Fe9PtPd2 (P4/mmm)

The starting structure is that of Fe3Pd (Pm-3m), with 1/3 of the Pd replaced by Pt in one ordered arrangement.

We optimised the atoms and lattice with plane-wave PBEsol in GPAW, keeping the symmetry. For comparison we relaxed it with the machine-learned potential MACE-MPA-0.

Computing times, on virtual CPUs of a shared Intel Xeon server
Method | k-points | One run
PBEsol (GPAW) | 9×9×3 | 2.3 min on 8 CPUs
MACE-MPA-0 | n/a | under 1 s on 1 CPU
One run is the wall time to compute the 12-atom cell from scratch, at fixed geometry with those k-points, plus any analysis of its bands, orbitals and charges, which differs between methods.

The density of states is a broadened average over interpolated bands, and can be 20% or more from the value at the Fermi level itself. The spins were started parallel, and another order may lie lower.

The crystal is tetragonal (P4/mmm). Its primitive cell in POSCAR format:
Fe9PtPd2
1.0
-3.6844 0 0
0 -3.6844 0
0 0 11.0551
Fe Pd Pt
9 2 1
Direct
0 0.5 0.8327
0.5 0.5 0.6669
0.5 0 0.8327
0 0.5 0.1673
0.5 0.5 0
0.5 0 0.1673
0 0.5 0.5
0.5 0.5 0.3331
0.5 0 0.5
0 0 0.6661
0 0 0.3339
0 0 0

At 0 K, MACE-MPA-0 finds no imaginary vibration in a supercell of 48 atoms. In PBEsol it is unstable against its elements.

Property | PBEsol | MACE-MPA-0
Formation energy (eV/atom) | 0.047 | 0.017
Spin moment per atom (μB) | 2.09 | n/a
Volume per atom (Å³) | 12.51 | 13.03
Bulk modulus (GPa) | n/a | 148
Density of states within 0.4 eV of E_F (states/eV per atom) | 1.15 | n/a

It has no band gap in PBEsol, and the states at the Fermi level are mainly Fe d.